Orthorhombic La2Fe3MoC4 from first principles

La2Fe3MoC4 was modelled from LaFe2C2 (I4/mmm) by replacing 25% of the Fe by Mo in an ordered pattern.

How was it computed?
Structure relaxed by r2SCAN in a DFT program. Relaxed separately: PBEsol and the machine-learned potential MACE-MPA-0.

Computing times, on virtual CPUs of a shared AMD EPYC server
Method | k-points | One run
r2SCAN | 7×7×7 | 67 s on 1 CPU
PBEsol | 7×7×7 | 42 s on 1 CPU
r2SCAN (second run) | 7×7×7 | 77 s on 1 CPU
MACE-MPA-0 | n/a | under 1 s on 1 CPU
One run is the wall time to compute the 10-atom cell from scratch, at fixed geometry with those k-points, plus any analysis of its bands, orbitals and charges, which differs between methods.

The properties listed below are for a state with no moment on Fe. The formation energy's elemental references include diamond-cubic C. The density of states is a broadened average over interpolated bands, and can be 20% or more from the value at the Fermi level itself.

Where are the atoms?
{"space_group": "C222 (No. 21)", "abc_angstrom": [4.965, 10.686, 4.971], "angles": [90, 90, 90], "sites": [["C", "8l", 0.2649, 0.0875, 0.2356], ["Mo", "2d", 0, 0, 0.5], ["Fe", "2b", 0, 0.5, 0], ["Fe", "2c", 0, 0.5, 0.5], ["Fe", "2a", 0, 0, 0], ["La", "4k", 0.25, 0.75, 0.2433]]}

What does the calculation predict?
Property | r2SCAN | PBEsol | MACE-MPA-0
Formation energy (eV/atom) | −0.008 | −0.159 | −0.128
Volume per atom (Å³) | 13.19 | 12.88 | 13.38
Bulk modulus (GPa) | n/a | 132 | n/a
Density of states within 0.4 eV of E_F (states/eV per atom) | 0.77 | 0.79 | n/a
Shear modulus (GPa) | n/a | 49 | n/a

It has no band gap in r2SCAN.

What is known of its stability?
At 0 K, r2SCAN finds no imaginary vibration at the zone centre, though MACE-MPA-0 finds almost no stiffness against one strain. Its r2SCAN energy of mixing from LaFe2C2 and LaMo2C2 in the I4/mmm structure is +74 meV/atom.